Relaxed structures from a DFT study of Ni on Li's site in LiNbO3 (R3c)

They can include metastable forms and reference structures, such as a clean host or a free molecule. Learned potentials proposed many of the starting structures, and made any amorphous part.

A periodic cell (Li37Nb38NiO114, charge +2, atomic moments summing to 1 μB), relaxed in r2SCAN:
190
Lattice="7.7065 10.3818 4.6279 12.8441 -1.4831 -4.6279 -5.1376 11.8649 -4.6279" pbc="T T T"
Ni 7.714 10.381 -9.054
O 6.242 10.483 -7.85
O 8.537 11.599 -7.839
O 8.399 8.948 -7.712
Li 5.145 8.892 -6.982
Li 10.289 8.892 -6.957
Li 7.703 13.344 -6.976
Nb 10.296 5.933 -6.233
Nb 2.571 10.367 -6.236
Nb 7.72 10.364 -6.193
Nb 10.264 14.844 -6.239
O 12.167 3.018 -5.371
O 9.281 4.576 -5.367
O 6.813 5.746 -5.37
O 11.961 5.755 -5.36
O 4.456 7.476 -5.378
O 9.595 7.48 -5.382
O 1.572 9.022 -5.364
O 6.72 9 -5.388
O 11.852 9.02 -5.378
O -0.923 10.22 -5.363
O 4.27 10.202 -5.397
O 9.402 10.227 -5.382
O 1.902 11.924 -5.375
O 7.012 11.918 -5.407
O 12.171 11.926 -5.377
O 4.142 13.479 -5.374
O 9.274 13.452 -5.402
O 11.947 14.647 -5.373
O 6.817 14.653 -5.379
O 9.598 16.378 -5.365
O 11.885 17.939 -5.364
Li 10.284 2.997 -4.64
Li 2.569 7.417 -4.628
Li 7.713 7.403 -4.628
Li 12.854 7.419 -4.626
Li 0.025 11.852 -4.642
Li 5.133 11.869 -4.636
Li 10.29 11.877 -4.629
Li 7.708 16.319 -4.63
Li 12.838 16.311 -4.64
Nb 10.219 0.095 -4.007
Nb -2.464 13.361 -4.005
Nb 12.854 4.45 -3.925
Nb 7.719 4.453 -3.936
Nb -0.004 8.892 -3.924
Nb 5.125 8.894 -3.929
Nb 10.292 8.889 -3.926
Nb 2.571 13.344 -3.932
Nb 7.711 13.359 -3.936
Nb 12.839 13.358 -3.941
Nb 15.409 17.72 -3.947
Nb 10.278 17.806 -3.925
O 8.637 -0.181 -3.052
O 5.82 1.536 -3.057
O 10.969 1.541 -3.065
O 3.566 3.096 -3.067
O 8.705 3.081 -3.065
O 13.848 3.076 -3.063
O 11.172 4.267 -3.059
O 3.255 5.996 -3.056
O 8.392 5.986 -3.059
O 6.131 7.539 -3.065
O 11.277 7.532 -3.055
O -1.687 8.711 -3.06
O 3.455 8.724 -3.059
O 8.604 8.717 -3.07
O 13.742 8.718 -3.055
O 0.678 10.442 -3.063
O 5.821 10.439 -3.073
O 10.964 10.438 -3.063
O 16.099 10.44 -3.061
O -1.583 11.981 -3.071
O 3.56 11.987 -3.062
O 8.703 11.988 -3.074
O 13.844 11.985 -3.053
O 0.885 13.168 -3.069
O 6.034 13.168 -3.074
O 11.172 13.171 -3.065
O 16.309 13.168 -3.06
O -1.897 14.86 -3.054
O 3.245 14.898 -3.051
O 8.395 14.892 -3.064
O 13.533 14.891 -3.065
O 0.992 16.442 -3.056
O 6.135 16.439 -3.06
O 11.276 16.439 -3.064
O 3.466 17.617 -3.065
O 8.607 17.627 -3.054
O 13.739 17.618 -3.07
O 10.967 19.351 -3.061
O 6.029 4.261 -3.048
O 13.537 5.984 -3.047
O 0.988 7.54 -3.049
O 16.399 16.419 -3.048
Li 7.705 1.484 -2.308
Li 0.003 5.934 -2.316
Li 5.141 5.939 -2.314
Li 10.28 5.934 -2.319
Li 15.426 5.935 -2.316
Li 2.568 10.383 -2.318
Li 7.709 10.383 -2.33
Li 12.842 10.377 -2.314
Li 0.009 14.834 -2.309
Li 5.142 14.831 -2.321
Li 10.279 14.833 -2.322
Li 15.412 14.816 -2.304
Li 7.709 19.286 -2.316
Nb 0.019 2.988 -1.646
Nb 5.151 2.994 -1.649
Nb 10.277 2.976 -1.615
Nb 2.571 7.413 -1.613
Nb 7.707 7.422 -1.622
Nb 12.855 7.416 -1.613
Nb 17.97 7.442 -1.636
Nb 0.009 11.862 -1.617
Nb 5.143 11.865 -1.625
Nb 10.274 11.865 -1.625
Nb 15.378 11.867 -1.649
Nb 2.576 16.311 -1.633
Nb 7.707 16.32 -1.619
Nb 12.842 16.313 -1.617
Nb 5.132 20.724 -1.646
O 4.11 1.561 -0.784
O 1.689 2.78 -0.768
O 7.024 8.961 -0.756
O 17.289 8.973 -0.767
O 9.283 10.502 -0.757
O 19.609 10.463 -0.759
O 6.819 11.687 -0.757
O 17.121 11.693 -0.765
O 4.465 13.411 -0.751
O 1.879 17.907 -0.772
O 4.136 19.385 -0.76
O 1.7 -0.002 -0.703
O 6.796 2.784 -0.742
O 4.455 4.492 -0.732
O 9.588 4.512 -0.743
O 1.575 6.054 -0.742
O 6.707 6.06 -0.743
O 11.855 6.056 -0.74
O 4.246 7.238 -0.73
O 9.383 7.236 -0.746
O 14.533 7.233 -0.744
O 1.891 8.958 -0.739
O 12.168 8.954 -0.73
O 4.145 10.508 -0.746
O 14.432 10.509 -0.734
O 1.68 11.691 -0.742
O 11.95 11.678 -0.742
O 9.599 13.409 -0.75
O 14.736 13.397 -0.743
O 1.581 14.969 -0.742
O 6.714 14.961 -0.744
O 11.854 14.95 -0.747
O 4.238 16.148 -0.739
O 9.387 16.141 -0.747
O 7.029 17.866 -0.747
O 1.736 20.765 -0.699
Li 2.565 4.459 -0.006
Li 7.698 4.454 -0.007
Li 5.145 8.908 -0.011
Li 10.271 8.901 -0.016
Li 15.408 8.893 0
Li 7.71 13.35 -0.021
Li 12.843 13.342 -0.011
Li 2.58 13.355 -0.014
Li 5.155 17.791 -0.001
Nb 5.147 5.948 0.704
Nb 10.276 5.923 0.682
Nb 2.568 10.385 0.688
Nb 7.711 10.387 0.681
Nb 12.831 10.38 0.703
Nb 5.142 14.831 0.694
Nb 10.28 14.843 0.682
O 8.701 9.014 1.548
O 8.397 11.931 1.546
O 3.468 5.743 1.576
O 5.838 7.482 1.6
O 10.949 7.477 1.584
O 3.578 9.03 1.584
O 13.846 9.03 1.577
O 6.031 10.207 1.551
O 11.154 10.212 1.599
O 6.136 13.468 1.571
O 8.602 14.658 1.565
O 5.82 16.373 1.576
Li 5.142 11.855 2.245
Li 10.258 11.903 2.226
Li 7.742 7.418 2.257

A periodic cell (Li37Nb38NiO114, charge -1), relaxed in r2SCAN:
190
Lattice="7.7065 10.3818 4.6279 12.8441 -1.4831 -4.6279 -5.1376 11.8649 -4.6279" pbc="T T T"
O 8.421 8.921 -7.603
O 6.084 10.493 -7.605
O 8.61 11.727 -7.609
Li 5.128 8.886 -6.92
Li 10.293 8.893 -6.921
Li 7.702 13.363 -6.922
Nb 7.707 10.381 -6.258
Nb 10.271 5.929 -6.24
Nb 2.568 10.387 -6.239
Nb 10.28 14.829 -6.241
O 12.184 3.014 -5.356
O 9.286 4.561 -5.364
O 6.82 5.761 -5.365
O 11.951 5.75 -5.365
O 4.459 7.476 -5.364
O 9.595 7.466 -5.351
O 1.574 9.022 -5.365
O 11.847 9.021 -5.363
O -0.906 10.195 -5.355
O 1.876 11.925 -5.365
O 12.152 11.925 -5.368
O 4.146 13.461 -5.367
O 9.288 13.475 -5.351
O 6.814 14.65 -5.362
O 11.958 14.66 -5.366
O 9.599 16.374 -5.366
O 11.855 17.949 -5.352
O 6.715 9.025 -5.345
O 4.236 10.206 -5.348
O 9.376 10.203 -5.344
O 7.027 11.919 -5.346
Li 10.288 2.956 -4.626
Li 2.573 7.426 -4.623
Li 7.708 7.42 -4.612
Li 12.836 7.412 -4.623
Li -0.013 11.864 -4.625
Li 5.141 11.864 -4.613
Li 10.272 11.864 -4.612
Li 7.717 16.309 -4.624
Li 12.85 16.332 -4.627
Nb 10.283 -0.028 -3.906
Nb 12.841 4.433 -3.937
Nb 7.71 4.451 -3.924
Nb -0.007 8.906 -3.934
Nb 5.149 8.902 -3.921
Nb 10.267 8.906 -3.922
Nb -2.602 13.348 -3.912
Nb 2.568 13.344 -3.925
Nb 7.705 13.337 -3.922
Nb 12.841 13.352 -3.926
Nb 10.297 17.804 -3.939
Nb 15.434 17.821 -3.908
O 10.965 1.532 -3.055
O 3.568 3.099 -3.053
O 11.166 4.265 -3.051
O 3.26 5.998 -3.056
O 8.392 5.988 -3.051
O 13.522 5.985 -3.054
O 0.994 7.542 -3.053
O 11.263 7.535 -3.05
O 3.463 8.723 -3.051
O 13.727 8.718 -3.057
O 0.682 10.442 -3.051
O 16.08 10.44 -3.053
O -1.588 11.981 -3.058
O 3.559 11.985 -3.053
O 13.828 11.985 -3.051
O 0.887 13.17 -3.052
O 11.168 13.171 -3.053
O 3.257 14.882 -3.052
O 8.394 14.884 -3.051
O 13.533 14.891 -3.05
O 6.137 16.426 -3.057
O 11.275 16.435 -3.051
O 3.47 17.605 -3.053
O 8.61 17.613 -3.056
O 13.742 17.628 -3.055
O 8.587 -0.173 -3.048
O 5.821 1.539 -3.049
O 8.699 3.082 -3.049
O 13.842 3.086 -3.044
O 6.033 4.275 -3.05
O 6.132 7.536 -3.037
O -1.675 8.716 -3.044
O 8.597 8.723 -3.036
O 5.826 10.439 -3.036
O 10.959 10.44 -3.038
O 8.697 11.982 -3.036
O 6.028 13.168 -3.041
O 16.307 13.168 -3.05
O -1.88 14.888 -3.05
O 0.993 16.436 -3.049
O 16.41 16.423 -3.049
O 10.958 19.343 -3.042
Li 7.704 1.484 -2.308
Li 0 5.939 -2.301
Li 5.141 5.933 -2.303
Li 10.275 5.927 -2.312
Li 15.412 5.929 -2.301
Li 2.566 10.385 -2.311
Li 7.707 10.382 -2.262
Li 12.843 10.381 -2.305
Li 0.001 14.832 -2.31
Li 5.14 14.83 -2.305
Li 10.282 14.833 -2.313
Li 15.415 14.829 -2.309
Li 7.718 19.275 -2.305
Nb 0.033 2.957 -1.65
Nb 5.139 2.964 -1.605
Nb 10.276 2.958 -1.617
Nb 2.566 7.421 -1.617
Nb 7.705 7.429 -1.595
Nb 12.842 7.408 -1.619
Nb 17.984 7.459 -1.644
Nb -0.009 11.869 -1.618
Nb 5.149 11.861 -1.597
Nb 10.265 11.857 -1.596
Nb 15.409 11.87 -1.606
Nb 2.567 16.31 -1.606
Nb 7.717 16.317 -1.62
Nb 12.852 16.32 -1.618
Nb 5.124 20.74 -1.639
O 1.898 0.1 -0.784
O 19.479 10.516 -0.787
O 1.719 20.52 -0.784
O 4.15 1.608 -0.733
O 1.688 2.794 -0.723
O 6.821 2.793 -0.738
O 4.454 4.512 -0.737
O 9.595 4.499 -0.738
O 6.717 6.049 -0.733
O 11.854 6.041 -0.74
O 1.585 6.055 -0.736
O 4.244 7.244 -0.739
O 9.394 7.223 -0.742
O 14.514 7.243 -0.735
O 1.875 8.959 -0.739
O 7.039 8.953 -0.704
O 12.157 8.95 -0.741
O 17.277 8.965 -0.718
O 4.123 10.502 -0.747
O 9.278 10.518 -0.705
O 14.414 10.499 -0.739
O 1.665 11.689 -0.737
O 6.803 11.678 -0.708
O 11.953 11.691 -0.731
O 17.07 11.695 -0.725
O 4.449 13.407 -0.735
O 9.602 13.425 -0.747
O 14.718 13.413 -0.74
O 1.577 14.939 -0.74
O 6.722 14.953 -0.742
O 11.858 14.959 -0.738
O 4.252 16.134 -0.738
O 9.393 16.145 -0.739
O 1.891 17.839 -0.727
O 7.024 17.85 -0.738
O 4.154 19.387 -0.718
Li 7.711 4.448 0.009
Li 2.575 4.452 0.012
Li 5.132 8.907 -0.012
Li 10.273 8.893 -0.008
Li 15.403 8.903 0.013
Li 2.566 13.345 0.009
Li 7.716 13.351 -0.015
Li 12.843 13.353 0.009
Li 5.142 17.789 0.013
Nb 5.14 5.938 0.702
Nb 10.282 5.924 0.697
Nb 2.561 10.379 0.698
Nb 12.843 10.379 0.699
Nb 5.141 14.831 0.699
Nb 10.28 14.84 0.696
Nb 7.704 10.383 0.804
O 8.732 8.929 1.508
O 5.918 10.229 1.486
O 8.461 12.005 1.489
O 3.463 5.757 1.579
O 5.823 7.48 1.57
O 10.982 7.456 1.582
O 3.539 9.01 1.583
O 13.833 9.016 1.579
O 11.166 10.198 1.569
O 6.135 13.467 1.566
O 8.602 14.681 1.578
O 5.828 16.369 1.579
Li 7.697 7.37 2.32
Li 5.101 11.904 2.314
Li 10.318 11.876 2.314
Ni 7.661 10.396 3.574

A periodic cell (Li15Nb16NiO48, charge -1), relaxed in r2SCAN:
80
Lattice="-5.1376 -8.8986 0 -10.2753 0 0 -5.1376 -2.9662 -9.2559" pbc="T T T"
Ni -10.576 -11.634 -8.916
Nb -18.001 -10.379 -8.574
Nb -12.759 -10.413 -8.618
Nb -10.263 -5.936 -8.577
Nb -15.373 -5.923 -8.548
O -14.51 -10.608 -7.688
O -12.129 -8.875 -7.682
O -17.282 -8.829 -7.683
O -14.408 -7.318 -7.686
O -9.273 -7.296 -7.68
O -11.945 -6.142 -7.699
O -6.794 -6.11 -7.683
O -9.593 -4.418 -7.671
O -11.868 -2.846 -7.673
O -9.397 -10.505 -7.638
O -14.661 -4.445 -7.601
O -6.824 -2.95 -7.53
Li -15.384 -8.928 -7
Li -10.268 -8.867 -6.903
Li -12.78 -4.459 -6.92
Li -7.748 -4.525 -6.894
Nb -12.831 -7.433 -6.258
Nb -7.679 -7.43 -6.262
Nb -10.246 -2.915 -6.294
Nb -5.147 -2.983 -6.228
O -16.095 -10.314 -5.368
O -13.825 -8.8 -5.379
O -8.684 -8.775 -5.363
O -16.288 -7.59 -5.359
O -11.149 -7.603 -5.377
O -13.498 -5.9 -5.367
O -8.374 -5.879 -5.38
O -11.263 -4.325 -5.389
O -10.952 -10.328 -5.341
O -6.098 -4.358 -5.312
O -8.605 -3.158 -5.35
O -13.728 -3.144 -5.333
Li -17.975 -10.369 -4.634
Li -15.376 -5.935 -4.639
Li -10.258 -5.922 -4.64
Li -7.7 -1.496 -4.635
Nb -12.779 -4.422 -3.966
Nb -15.395 -8.895 -3.937
Nb -10.261 -8.896 -3.927
Nb -7.693 -4.449 -3.935
O -11.943 -9.067 -3.053
O -6.8 -9.082 -3.063
O -14.696 -7.357 -3.073
O -9.579 -7.349 -3.052
O -11.837 -5.814 -3.053
O -6.712 -5.82 -3.065
O -9.377 -4.633 -3.053
O -4.207 -4.627 -3.073
O -9.271 -1.37 -3.062
O -4.137 -1.36 -3.055
O -12.118 -2.905 -3.031
O -7.012 -2.914 -3.048
Li -12.814 -7.391 -2.315
Li -7.698 -7.416 -2.334
Li -10.225 -2.983 -2.314
Li -5.117 -2.961 -2.336
Nb -5.098 -5.881 -1.679
Nb -10.27 -5.923 -1.609
Nb -7.699 -1.465 -1.623
Nb -2.547 -1.486 -1.616
O -13.505 -8.837 -0.752
O -8.409 -8.827 -0.763
O -6.144 -7.264 -0.846
O -5.818 -4.382 -0.762
O -11.255 -7.286 -0.729
O -13.721 -6.107 -0.726
O -8.616 -6.095 -0.708
O -10.953 -4.363 -0.745
O -3.552 -2.856 -0.743
O -8.72 -2.837 -0.742
O -6.027 -1.659 -0.726
O -11.182 -1.575 -0.67
Li -10.257 -8.87 0.001
Li -7.699 -4.454 -0.009
Li -12.816 -4.448 0

A periodic cell (Li15Nb16NiO48, charge -1), relaxed in r2SCAN:
80
Lattice="-5.1376 -8.8986 0 -10.2753 0 0 -5.1376 -2.9662 -9.2559" pbc="T T T"
Li -17.97 -7.412 -9.249
Ni -5.25 -2.963 -8.987
Nb -17.998 -10.362 -8.556
Nb -12.816 -10.415 -8.579
Nb -15.38 -5.93 -8.553
Nb -10.263 -5.935 -8.57
O -14.519 -10.59 -7.68
O -12.139 -8.878 -7.674
O -17.281 -8.833 -7.664
O -14.404 -7.321 -7.679
O -9.269 -7.296 -7.672
O -11.941 -6.138 -7.678
O -6.801 -6.1 -7.674
O -9.592 -4.405 -7.665
O -11.869 -2.845 -7.669
O -9.391 -10.504 -7.618
O -14.657 -4.438 -7.587
O -6.756 -2.922 -7.614
Li -15.394 -8.914 -6.957
Li -10.278 -8.87 -6.907
Li -12.783 -4.471 -6.912
Li -7.727 -4.488 -6.896
Nb -12.842 -7.427 -6.257
Nb -7.69 -7.412 -6.251
Nb -10.273 -2.949 -6.264
Nb -5.126 -2.975 -6.222
O -16.1 -10.32 -5.364
O -13.835 -8.797 -5.371
O -8.691 -8.765 -5.352
O -16.294 -7.586 -5.355
O -11.161 -7.605 -5.368
O -13.512 -5.894 -5.36
O -8.384 -5.872 -5.368
O -11.266 -4.337 -5.378
O -8.61 -3.151 -5.351
O -10.964 -10.331 -5.331
O -6.121 -4.334 -5.322
O -13.726 -3.138 -5.319
Li -7.702 -10.365 -4.629
Li -15.391 -5.931 -4.633
Li -10.27 -5.934 -4.621
Li -7.707 -1.495 -4.628
Nb -15.402 -8.898 -3.929
Nb -10.275 -8.901 -3.926
Nb -7.701 -4.453 -3.921
Nb -12.813 -4.436 -3.934
O -6.813 -9.083 -3.065
O -14.708 -7.359 -3.062
O -4.22 -4.636 -3.053
O -9.282 -1.37 -3.055
O -11.957 -9.066 -3.036
O -9.59 -7.359 -3.04
O -11.841 -5.822 -3.043
O -6.724 -5.827 -3.043
O -9.391 -4.641 -3.043
O -12.123 -2.916 -3.03
O -7.027 -2.921 -3.031
O -4.151 -1.366 -3.049
Li -12.834 -7.389 -2.303
Li -7.71 -7.427 -2.308
Li -10.244 -2.983 -2.306
Li -5.134 -2.973 -2.314
Nb -10.276 -5.934 -1.609
Nb -5.137 -5.925 -1.637
Nb -7.706 -1.46 -1.612
Nb -2.559 -1.493 -1.628
O -6.119 -7.309 -0.771
O -13.588 -8.866 -0.709
O -8.396 -8.825 -0.739
O -11.28 -7.304 -0.73
O -13.724 -6.126 -0.714
O -8.612 -6.113 -0.712
O -10.961 -4.395 -0.721
O -5.819 -4.389 -0.734
O -3.561 -2.854 -0.731
O -8.728 -2.844 -0.728
O -6.037 -1.657 -0.707
O -11.17 -1.62 -0.709
Li -10.269 -8.884 0
Li -7.709 -4.456 0

A periodic cell (Li15Nb16NiO48, charge +3), relaxed in HSE06:
80
Lattice="-5.1376 -8.8986 0 -10.2753 0 0 -5.1376 -2.9662 -9.2559" pbc="T T T"
Ni -5.136 -2.965 -8.968
Nb -17.855 -10.38 -8.618
Nb -12.897 -10.272 -8.615
Nb -15.476 -6.032 -8.614
Nb -10.273 -5.929 -8.535
O -9.437 -10.696 -7.81
O -14.813 -4.275 -7.809
O -6.569 -2.828 -7.806
O -14.406 -10.615 -7.654
O -12.217 -8.845 -7.672
O -9.267 -7.239 -7.669
O -11.913 -6.157 -7.673
O -6.783 -6.16 -7.679
O -9.646 -4.405 -7.668
O -11.822 -2.79 -7.676
O -17.393 -8.91 -7.649
O -14.435 -7.173 -7.649
Li -10.292 -8.875 -7.004
Li -7.718 -4.477 -7.009
Li -12.806 -4.443 -7.007
Li -15.41 -8.898 -6.857
Nb -12.832 -7.375 -6.201
Nb -7.744 -7.421 -6.201
Nb -10.25 -2.991 -6.202
Nb -5.135 -2.964 -6.118
O -16.015 -10.348 -5.373
O -13.859 -8.694 -5.373
O -8.751 -8.739 -5.355
O -16.371 -7.651 -5.365
O -13.47 -5.849 -5.353
O -10.95 -10.346 -5.335
O -11.22 -7.618 -5.31
O -8.341 -5.901 -5.317
O -11.268 -4.275 -5.32
O -6.108 -4.311 -5.326
O -8.61 -3.207 -5.346
O -13.76 -3.133 -5.326
Li -12.907 -10.37 -4.659
Li -17.939 -10.323 -4.66
Li -15.381 -5.991 -4.658
Li -10.273 -5.929 -4.702
Nb -15.41 -8.895 -3.925
Nb -10.307 -8.894 -3.897
Nb -7.685 -4.476 -3.9
Nb -12.823 -4.414 -3.9
O -6.783 -9.125 -3.075
O -14.78 -7.362 -3.07
O -9.261 -1.315 -3.07
O -11.925 -9.101 -2.991
O -9.659 -7.37 -3.007
O -6.712 -5.778 -2.982
O -11.827 -5.742 -3.007
O -9.335 -4.686 -3.008
O -4.18 -4.673 -3.004
O -12.187 -2.921 -2.987
O -7.088 -2.941 -3.003
O -4.142 -1.286 -3.001
Li -7.706 -7.462 -2.428
Li -12.876 -7.39 -2.431
Li -10.232 -2.947 -2.432
Li -5.134 -2.963 -2.303
Nb -10.273 -5.925 -1.682
Nb -5.076 -5.933 -1.625
Nb -7.742 -1.53 -1.623
Nb -2.593 -1.425 -1.623
O -8.344 -8.815 -0.762
O -8.743 -2.816 -0.759
O -11.289 -7.264 -0.737
O -13.742 -6.16 -0.75
O -8.617 -6.139 -0.728
O -5.738 -4.454 -0.716
O -10.922 -4.387 -0.734
O -3.553 -2.74 -0.719
O -6.13 -1.702 -0.71
O -13.724 -8.92 -0.64
O -5.963 -7.424 -0.64
O -11.143 -1.451 -0.636
Li -7.656 -4.384 -0.025
Li -2.644 -4.433 -0.022
Li -5.108 -0.067 -0.024

A periodic cell (Li15Nb16NiO48, charge +2, net moment 1 μB), relaxed in HSE06:
80
Lattice="-5.1376 -8.8986 0 -10.2753 0 0 -5.1376 -2.9662 -9.2559" pbc="T T T"
Ni -5.123 -2.969 -9.014
Nb -17.88 -10.372 -8.613
Nb -12.887 -10.287 -8.61
Nb -15.416 -5.995 -8.538
Nb -10.274 -5.935 -8.54
O -9.418 -10.694 -7.807
O -6.577 -2.825 -7.82
O -14.425 -10.613 -7.662
O -17.383 -8.905 -7.65
O -12.204 -8.86 -7.666
O -14.422 -7.251 -7.651
O -9.269 -7.242 -7.671
O -11.912 -6.164 -7.671
O -6.775 -6.171 -7.678
O -14.767 -4.419 -7.662
O -9.647 -4.407 -7.672
O -11.833 -2.791 -7.681
Li -10.277 -8.9 -6.994
Li -12.817 -4.46 -6.981
Li -7.705 -4.462 -7.018
Li -15.41 -8.911 -6.877
Nb -12.833 -7.394 -6.204
Nb -7.734 -7.413 -6.21
Nb -10.263 -2.984 -6.215
Nb -5.127 -2.977 -6.151
O -10.929 -10.352 -5.351
O -16.025 -10.345 -5.373
O -13.851 -8.711 -5.36
O -8.738 -8.734 -5.359
O -16.366 -7.642 -5.36
O -8.621 -3.193 -5.355
O -11.214 -7.626 -5.318
O -13.464 -5.873 -5.345
O -8.35 -5.896 -5.332
O -11.273 -4.275 -5.336
O -6.132 -4.293 -5.339
O -13.759 -3.136 -5.326
Li -12.883 -10.373 -4.656
Li -15.391 -5.965 -4.653
Li -10.279 -5.933 -4.676
Li -17.949 -10.332 -4.649
Nb -15.407 -8.892 -3.921
Nb -10.29 -8.892 -3.896
Nb -7.702 -4.46 -3.914
Nb -12.83 -4.415 -3.901
O -6.778 -9.118 -3.066
O -14.781 -7.36 -3.064
O -9.27 -1.316 -3.06
O -11.921 -9.108 -3.001
O -9.653 -7.376 -3.015
O -6.711 -5.754 -3.023
O -11.835 -5.746 -3.015
O -9.346 -4.679 -3.019
O -4.189 -4.652 -3.036
O -12.184 -2.921 -2.992
O -7.093 -2.932 -3.012
O -4.133 -1.292 -3.011
Li -12.87 -7.387 -2.414
Li -7.698 -7.434 -2.398
Li -10.242 -2.951 -2.377
Li -5.132 -2.957 -2.316
Nb -10.29 -5.903 -1.652
Nb -5.11 -5.921 -1.62
Nb -7.732 -1.523 -1.623
Nb -2.574 -1.436 -1.61
O -8.349 -8.829 -0.755
O -13.696 -8.92 -0.665
O -11.303 -7.263 -0.743
O -6.083 -7.283 -0.725
O -13.763 -6.153 -0.742
O -8.642 -6.137 -0.716
O -10.915 -4.392 -0.733
O -5.746 -4.406 -0.733
O -8.732 -2.815 -0.741
O -3.548 -2.748 -0.717
O -6.122 -1.688 -0.71
O -11.144 -1.49 -0.652
Li -7.664 -4.405 -0.025
Li -2.611 -4.426 -0.023
Li -5.116 -0.045 -0.028

A periodic cell (Li15Nb16NiO48, charge +1, net moment 2 μB), relaxed in HSE06:
80
Lattice="-5.1376 -8.8986 0 -10.2753 0 0 -5.1376 -2.9662 -9.2559" pbc="T T T"
Ni -5.137 -2.964 -9.104
Nb -17.932 -10.359 -8.558
Nb -12.882 -10.349 -8.557
Nb -15.416 -5.978 -8.558
Nb -10.273 -5.929 -8.545
O -14.476 -10.592 -7.663
O -9.352 -10.607 -7.711
O -17.341 -8.864 -7.658
O -12.213 -8.862 -7.67
O -14.418 -7.241 -7.658
O -9.266 -7.236 -7.67
O -11.909 -6.157 -7.674
O -6.768 -6.152 -7.676
O -14.781 -4.393 -7.71
O -9.647 -4.406 -7.669
O -11.842 -2.786 -7.67
O -6.689 -2.798 -7.708
Li -10.27 -8.893 -6.977
Li -12.832 -4.452 -6.975
Li -7.708 -4.452 -6.977
Li -15.41 -8.899 -6.909
Nb -12.833 -7.403 -6.219
Nb -7.718 -7.407 -6.219
Nb -10.272 -2.975 -6.218
Nb -5.137 -2.963 -6.196
O -16.039 -10.345 -5.36
O -13.846 -8.715 -5.36
O -8.721 -8.724 -5.359
O -16.357 -7.629 -5.352
O -13.472 -5.882 -5.359
O -10.923 -10.347 -5.35
O -11.208 -7.625 -5.339
O -8.341 -5.888 -5.349
O -11.28 -4.279 -5.348
O -6.128 -4.286 -5.348
O -13.777 -3.161 -5.341
O -8.636 -3.185 -5.35
Li -10.272 -5.926 -4.656
Li -17.967 -10.358 -4.648
Li -12.863 -10.376 -4.646
Li -15.398 -5.95 -4.646
Nb -15.409 -8.896 -3.921
Nb -10.282 -8.89 -3.91
Nb -7.703 -4.456 -3.91
Nb -12.833 -4.441 -3.909
O -6.775 -9.117 -3.056
O -14.778 -7.373 -3.051
O -9.271 -1.311 -3.05
O -11.91 -9.112 -3.029
O -9.645 -7.374 -3.026
O -11.837 -5.755 -3.027
O -6.71 -5.761 -3.022
O -9.34 -4.672 -3.031
O -4.197 -4.665 -3.041
O -12.203 -2.929 -3.024
O -7.073 -2.934 -3.036
O -4.14 -1.305 -3.038
Li -12.853 -7.411 -2.351
Li -7.698 -7.43 -2.353
Li -10.262 -2.959 -2.36
Li -5.134 -2.965 -2.331
Nb -10.275 -5.927 -1.622
Nb -5.114 -5.918 -1.617
Nb -7.709 -1.503 -1.618
Nb -2.587 -1.465 -1.618
O -13.539 -8.88 -0.725
O -8.344 -8.845 -0.741
O -6.09 -7.283 -0.725
O -11.285 -7.244 -0.729
O -13.768 -6.145 -0.73
O -8.637 -6.146 -0.72
O -10.907 -4.401 -0.728
O -5.76 -4.418 -0.728
O -8.717 -2.801 -0.739
O -3.57 -2.776 -0.729
O -6.089 -1.697 -0.72
O -11.201 -1.629 -0.719
Li -7.683 -4.433 -0.025
Li -2.587 -4.431 -0.021
Li -5.134 -0.018 -0.025

A periodic cell (Li15Nb16NiO48, net moment 1 μB), relaxed in HSE06:
80
Lattice="-5.1376 -8.8986 0 -10.2753 0 0 -5.1376 -2.9662 -9.2559" pbc="T T T"
Ni -5.124 -2.957 -9.105
Nb -17.869 -10.377 -8.589
Nb -12.887 -10.327 -8.553
Nb -15.441 -6.03 -8.607
Nb -10.268 -5.918 -8.536
O -14.485 -10.58 -7.661
O -9.365 -10.615 -7.709
O -12.209 -8.848 -7.663
O -14.401 -7.236 -7.654
O -9.28 -7.233 -7.663
O -11.908 -6.142 -7.665
O -14.803 -4.378 -7.709
O -9.633 -4.402 -7.659
O -6.706 -2.781 -7.713
O -17.37 -8.864 -7.61
O -6.787 -6.137 -7.645
O -11.831 -2.811 -7.644
Li -10.24 -8.922 -6.976
Li -12.872 -4.456 -6.994
Li -7.683 -4.437 -6.986
Li -15.416 -8.892 -6.896
Nb -12.84 -7.393 -6.219
Nb -7.692 -7.398 -6.241
Nb -10.278 -2.97 -6.213
Nb -5.094 -2.963 -6.237
O -10.905 -10.344 -5.363
O -13.852 -8.712 -5.355
O -13.474 -5.874 -5.354
O -6.124 -4.26 -5.36
O -8.628 -3.158 -5.363
O -16.041 -10.342 -5.348
O -8.727 -8.692 -5.336
O -16.348 -7.625 -5.342
O -11.217 -7.616 -5.333
O -8.338 -5.875 -5.347
O -11.263 -4.284 -5.33
O -13.756 -3.165 -5.338
Li -10.257 -5.938 -4.668
Li -12.835 -10.369 -4.646
Li -7.692 -10.336 -4.646
Li -15.398 -5.926 -4.64
Nb -15.404 -8.885 -3.906
Nb -10.263 -8.913 -3.941
Nb -12.825 -4.43 -3.905
Nb -7.685 -4.447 -3.948
O -6.776 -9.107 -3.05
O -9.327 -4.635 -3.064
O -11.92 -9.116 -3.036
O -14.772 -7.363 -3.037
O -9.662 -7.425 -2.996
O -11.838 -5.752 -3.028
O -6.703 -5.747 -3.035
O -4.194 -4.659 -3.035
O -12.191 -2.925 -3.018
O -7.067 -2.909 -3.031
O -9.281 -1.306 -3.04
O -4.123 -1.324 -3.045
Li -12.821 -7.421 -2.316
Li -7.688 -7.421 -2.343
Li -5.135 -2.966 -2.326
Li -10.255 -2.94 -2.339
Nb -10.206 -5.902 -1.7
Nb -5.12 -5.909 -1.604
Nb -7.681 -1.495 -1.634
Nb -2.589 -1.458 -1.608
O -13.527 -8.864 -0.727
O -8.356 -8.847 -0.732
O -6.102 -7.276 -0.733
O -11.342 -7.202 -0.657
O -13.797 -6.118 -0.702
O -8.606 -6.144 -0.725
O -5.771 -4.396 -0.728
O -10.926 -4.34 -0.679
O -8.702 -2.773 -0.731
O -3.567 -2.78 -0.721
O -6.068 -1.68 -0.714
O -11.205 -1.605 -0.722
Li -10.282 -8.881 -0.027
Li -7.679 -4.411 -0.013
Li -2.575 -4.438 -0.003
